Relaxed structures: NiSn

Films of NiSn with (10-11) faces were cut to different thicknesses. Each has the bulk's composition, and bare surfaces. The in-plane lattice was held at the bulk's, and all atoms relaxed.

NiSn (P6/mmm), relaxed in r2SCAN:
{"group": "P6/mmm", "cell": {"a": 5.261, "c": 4.268}, "sites": [["Ni", "3f", 0, 0.5, 0], ["Sn", "1a", 0, 0, 0], ["Sn", "2d", "1/3", "2/3", 0.5]]}

NiSn (P6/mmm), relaxed in PBEsol:
{"group": "P6/mmm", "cell": {"a": 5.237, "c": 4.246}, "sites": [["Ni", "3f", 0, 0.5, 0], ["Sn", "1a", 0, 0, 0], ["Sn", "2d", "1/3", "2/3", 0.5]]}

NiSn (P6/mmm), relaxed in r2SCAN+rVV10:
{"group": "P6/mmm", "cell": {"a": 5.24, "c": 4.251}, "sites": [["Ni", "3f", 0, 0.5, 0], ["Sn", "1a", 0, 0, 0], ["Sn", "2d", "1/3", "2/3", 0.5]]}

The (10-11) surface of NiSn (P6/mmm), 5.2 Å film, relaxed in r2SCAN:
10
Lattice="6.774 0.0006 0 -2.0431 4.8476 0 0 0 18.1663" pbc="T T F"
Sn 2.552 3.93 6.626
Sn -0.293 2.731 7.544
Ni 5.09 0.782 8.434
Ni 4.114 3.097 8.434
Sn 2.687 1.132 9.083
Ni 1.665 3.556 9.083
Ni 0.284 1.483 9.732
Ni -0.783 4.016 9.732
Sn 3.624 4.382 10.623
Sn 0.778 3.182 11.54

The (10-11) surface of NiSn (P6/mmm), 5.2 Å film, relaxed in PBEsol:
10
Lattice="6.7423 0 0 -2.034 4.826 0 0 0 18.1663" pbc="T T F"
Sn 2.542 3.913 6.632
Sn -0.287 2.721 7.536
Ni 5.071 0.779 8.435
Ni 4.099 3.085 8.435
Sn 2.674 1.127 9.083
Ni 1.657 3.54 9.083
Ni 0.278 1.475 9.731
Ni -0.784 3.995 9.731
Sn 3.602 4.36 10.63
Sn 0.773 3.167 11.534

The (10-11) surface of NiSn (P6/mmm), 5.2 Å film, relaxed in r2SCAN+rVV10:
10
Lattice="6.7474 0.0007 0 -2.035 4.8285 0 0 0 18.1663" pbc="T T F"
Sn 2.545 3.916 6.628
Sn -0.289 2.721 7.538
Ni 5.074 0.778 8.436
Ni 4.1 3.088 8.436
Sn 2.676 1.128 9.083
Ni 1.659 3.542 9.083
Ni 0.279 1.478 9.73
Ni -0.782 3.997 9.73
Sn 3.607 4.363 10.628
Sn 0.773 3.169 11.539

The (10-11) surface of NiSn (P6/mmm), 8.3 Å film, relaxed in r2SCAN:
16
Lattice="6.774 0.0006 0 -2.0431 4.8476 0 0 0 21.2661" pbc="T T F"
Sn 1.702 3.572 6.442
Ni 4.663 0.633 7.814
Ni 3.71 2.895 7.814
Sn -0.574 2.612 8.237
Sn 2.589 1.091 9.08
Ni 1.629 3.541 9.154
Sn 4.094 4.58 9.574
Ni 0.644 1.698 10.633
Ni -0.378 4.122 10.633
Sn 1.924 3.665 11.692
Ni 4.389 4.704 12.112
Sn 5.472 2.306 12.187
Sn 1.861 0.784 13.03
Ni 4.352 0.502 13.452
Ni 3.398 2.764 13.452
Sn 4.316 4.673 14.825

The (10-11) surface of NiSn (P6/mmm), 8.3 Å film, relaxed in PBEsol:
16
Lattice="6.7423 0 0 -2.034 4.826 0 0 0 21.2661" pbc="T T F"
Sn 1.683 3.551 6.454
Ni 4.645 0.631 7.809
Ni 3.695 2.884 7.809
Sn -0.571 2.601 8.253
Sn 2.583 1.088 9.089
Ni 1.626 3.527 9.161
Sn 4.07 4.557 9.578
Ni 0.64 1.691 10.633
Ni -0.377 4.104 10.633
Sn 1.919 3.65 11.688
Ni 4.363 4.68 12.105
Sn 5.44 2.293 12.178
Sn 1.852 0.78 13.013
Ni 4.328 0.497 13.457
Ni 3.378 2.751 13.457
Sn 4.306 4.657 14.812

The (10-11) surface of NiSn (P6/mmm), 8.3 Å film, relaxed in r2SCAN+rVV10:
16
Lattice="6.7474 0.0007 0 -2.035 4.8285 0 0 0 21.2661" pbc="T T F"
Sn 1.684 3.553 6.449
Ni 4.647 0.63 7.811
Ni 3.696 2.886 7.811
Sn -0.57 2.603 8.249
Sn 2.583 1.089 9.085
Ni 1.628 3.529 9.161
Sn 4.076 4.561 9.576
Ni 0.641 1.692 10.633
Ni -0.376 4.106 10.633
Sn 1.919 3.652 11.691
Ni 4.366 4.683 12.105
Sn 5.446 2.295 12.181
Sn 1.852 0.781 13.018
Ni 4.334 0.498 13.455
Ni 3.383 2.754 13.455
Sn 4.31 4.66 14.817

The (10-11) surface of NiSn (P6/mmm), 11.4 Å film, relaxed in r2SCAN:
22
Lattice="6.774 0.0006 0 -2.0431 4.8476 0 0 0 24.366" pbc="T T F"
Sn 1.69 3.567 6.427
Ni 4.636 0.617 7.83
Ni 3.679 2.887 7.83
Sn -0.603 2.6 8.23
Sn 2.529 1.066 9.034
Ni 1.581 3.521 9.142
Sn 4.091 4.578 9.576
Ni 0.618 1.701 10.668
Ni -0.395 4.102 10.668
Sn 1.994 3.695 11.651
Sn 5.374 2.265 12.183
Ni 4.353 4.689 12.183
Sn 1.98 0.834 12.715
Ni 4.369 0.427 13.698
Ni 3.357 2.829 13.698
Sn 4.614 4.799 14.789
Ni 2.393 1.009 15.224
Sn 1.445 3.463 15.332
Sn 4.577 1.929 16.135
Ni 0.295 1.642 16.536
Ni -0.662 3.912 16.536
Sn 2.284 0.962 17.939

The (10-11) surface of NiSn (P6/mmm), 11.4 Å film, relaxed in PBEsol:
22
Lattice="6.7423 0 0 -2.034 4.826 0 0 0 24.366" pbc="T T F"
Sn 1.672 3.546 6.44
Ni 4.618 0.614 7.829
Ni 3.664 2.877 7.829
Sn -0.598 2.59 8.247
Sn 2.522 1.063 9.048
Ni 1.578 3.507 9.156
Sn 4.062 4.554 9.586
Ni 0.61 1.691 10.669
Ni -0.397 4.082 10.669
Sn 1.982 3.677 11.657
Sn 5.349 2.254 12.183
Ni 4.332 4.667 12.183
Sn 1.973 0.831 12.709
Ni 4.352 0.427 13.697
Ni 3.345 2.817 13.697
Sn 4.601 4.781 14.78
Ni 2.377 1.002 15.21
Sn 1.433 3.445 15.318
Sn 4.553 1.919 16.119
Ni 0.291 1.632 16.537
Ni -0.663 3.895 16.537
Sn 2.283 0.962 17.926

The (10-11) surface of NiSn (P6/mmm), 11.4 Å film, relaxed in r2SCAN+rVV10:
22
Lattice="6.7474 0.0007 0 -2.035 4.8285 0 0 0 24.366" pbc="T T F"
Sn 1.672 3.548 6.437
Ni 4.621 0.614 7.83
Ni 3.666 2.879 7.83
Sn -0.598 2.591 8.251
Sn 2.522 1.063 9.04
Ni 1.583 3.51 9.154
Sn 4.069 4.558 9.584
Ni 0.614 1.694 10.669
Ni -0.394 4.085 10.669
Sn 1.986 3.68 11.656
Sn 5.353 2.256 12.183
Ni 4.335 4.67 12.183
Sn 1.973 0.831 12.71
Ni 4.353 0.426 13.697
Ni 3.345 2.818 13.697
Sn 4.602 4.783 14.781
Ni 2.375 1.001 15.212
Sn 1.436 3.448 15.326
Sn 4.557 1.921 16.115
Ni 0.292 1.633 16.536
Ni -0.662 3.897 16.536
Sn 2.287 0.964 17.929
